AlGeO3 (P-31m)

The starting structure is a calculated one from the Open Quantum Materials Database.

The geometry is from HSE06 (our DFT code, 420 eV cutoff) under symmetry constraints. Single-point runs followed with LAK (VASP). Values from r2SCAN (our DFT code) and the machine-learned potential MACE-MPA-0 follow a separate relaxation.

Computing times, on virtual CPUs of a shared AMD EPYC server
Method | k-points | One run
HSE06 (our DFT code) | 6×6×5 | 43 s on 2 CPUs
HSE06 (VASP) | 3×3×3 | not given
r2SCAN (our DFT code) | 6×6×5 | 21 s on 1 CPU
LAK (VASP) | 6×6×5 | not given
MS-PBEl (VASP) | 6×6×5 | not given
MACE-MPA-0 | n/a | under 1 s on 1 CPU
One run is the wall time to compute the 10-atom cell from scratch, at fixed geometry with those k-points, plus any analysis of its bands, orbitals and charges, which differs between methods. Semilocal runs correct the energies, forces and stresses of HSE06 (VASP) for a coarse k-mesh, and a single run's time leaves them out.

Band gap (eV): HSE06 gives 5.03, r2SCAN gives 4.10, LAK gives 4.51
Formation energy (eV/atom): HSE06 gives −2.347, r2SCAN gives −2.464, MACE-MPA-0 gives −2.367
Volume per atom (Å³): HSE06 gives 11.64, r2SCAN gives 11.65, MACE-MPA-0 gives 12.18
Bulk modulus (GPa): MACE-MPA-0 gives 142
Harmonic-mean electron mass (m_e): r2SCAN gives 0.425, LAK gives 0.436
Harmonic-mean hole mass (m_e): r2SCAN gives 0.69, LAK gives 0.72
Shear modulus (GPa): MACE-MPA-0 gives 70
Debye temperature from elasticity (K): MACE-MPA-0 gives 601
Highest TO phonon at Γ (cm⁻¹): MACE-MPA-0 gives 713

In HSE06 the gap is direct.

At 0 K, PBEsol in our DFT code finds no imaginary vibration at the zone centre.

The crystal is trigonal (P-31m). Its primitive cell in extended XYZ format, in Å:
10
Lattice="4.8171 0 0 -2.4085 4.1717 0 0 0 5.7933" pbc="T T T"
O 1.658 0 1.039
O 3.159 0 4.754
O -0.829 1.436 1.039
O -1.58 2.736 4.754
O 1.58 2.736 1.039
O 0.829 1.436 4.754
Al 0 2.781 0
Al 2.409 1.391 0
Ge 0 0 1.686
Ge 0 0 4.107

Al has 6 O at 1.89 Å; Ge has 3 O at 1.78 Å.